Relaxed structures: HgBa2CuO4

One point defect at a time was put into HgBa2CuO4: O vacancy (6-fold site); O interstitial; Hg interstitial. The perfect cell has 32 atoms. Its lattice was held, and the atoms relaxed.

A neutral O vacancy (6-fold site) in HgBa2CuO4 (P4/mmm), 32-atom cell, relaxed in PBEsol (VASP):
{"group": "Immm", "cell": {"a": 7.743, "b": 7.743, "c": 19.242}, "sites": [["Ba", "8l", 0, 0.2514, 0.403], ["Ba", "8l", 0, 0.2558, 0.1016], ["Cu", "4e", 0.2454, 0, 0], ["Cu", "4f", 0.2457, 0.5, 0], ["Hg", "8m", 0.2489, 0, 0.2493], ["O", "2b", 0, 0.5, 0.5], ["O", "2c", 0, 0, 0.5], ["O", "2d", 0, 0.5, 0], ["O", "8m", 0.2466, 0, 0.1455], ["O", "8m", 0.248, 0.5, 0.1468], ["O", "8n", 0.2336, 0.2412, 0]]}

A neutral O interstitial in HgBa2CuO4 (P4/mmm), 32-atom cell, relaxed in PBEsol (VASP):
{"group": "I4/mmm", "cell": {"a": 7.743, "c": 19.242}, "sites": [["Ba", "4e", 0, 0, 0.146], ["Ba", "4e", 0, 0, 0.3593], ["Ba", "8g", 0, 0.5, 0.1475], ["Cu", "8f", 0.25, 0.25, 0.25], ["Hg", "8h", 0.2377, 0.2377, 0.5], ["O", "2b", 0, 0, 0.5], ["O", "16m", 0.2477, 0.2477, 0.1053], ["O", "16n", 0, 0.2514, 0.2496]]}

A neutral Hg interstitial in HgBa2CuO4 (P4/mmm), 32-atom cell, relaxed in PBEsol (VASP):
{"group": "I4/mmm", "cell": {"a": 7.743, "c": 19.242}, "sites": [["Ba", "4e", 0, 0, 0.149], ["Ba", "4e", 0, 0, 0.3403], ["Ba", "8g", 0, 0.5, 0.1506], ["Cu", "8f", 0.25, 0.25, 0.25], ["Hg", "2b", 0, 0, 0.5], ["Hg", "8h", 0.2333, 0.2333, 0], ["O", "16m", 0.2423, 0.2423, 0.1041], ["O", "16n", 0, 0.2518, 0.2494]]}
